Relaxed structures: Mg6MnO8

In Mg6MnO8, every Mg atom was replaced by Cu or Zn. Each began in the structure of Mg6MnO8, and the atoms and the lattice relaxed within its symmetry.

Cu6MnO8 (Fm-3m), spin-polarized, unstable to distortion according to a learned potential, relaxed in PBEsol (Quantum ESPRESSO):
{"group": "Fm-3m", "cell": {"a": 8.312}, "sites": [["Cu", "24d", 0, 0.25, 0.25], ["Mn", "4a", 0, 0, 0], ["O", "8c", 0.25, 0.25, 0.25], ["O", "24e", 0, 0, 0.2283]]}

Zn6MnO8 (Fm-3m), spin-polarized, relaxed in PBEsol (Quantum ESPRESSO):
{"group": "Fm-3m", "cell": {"a": 8.476}, "sites": [["Mn", "4a", 0, 0, 0], ["O", "8c", 0.25, 0.25, 0.25], ["O", "24e", 0, 0, 0.225], ["Zn", "24d", 0, 0.25, 0.25]]}

Zn6MnO8 (Fm-3m), spin-polarized, relaxed in r2SCAN (VASP):
{"group": "Fm-3m", "cell": {"a": 8.499}, "sites": [["Mn", "4a", 0, 0, 0], ["O", "8c", 0.25, 0.25, 0.25], ["O", "24e", 0, 0, 0.2251], ["Zn", "24d", 0, 0.25, 0.25]]}
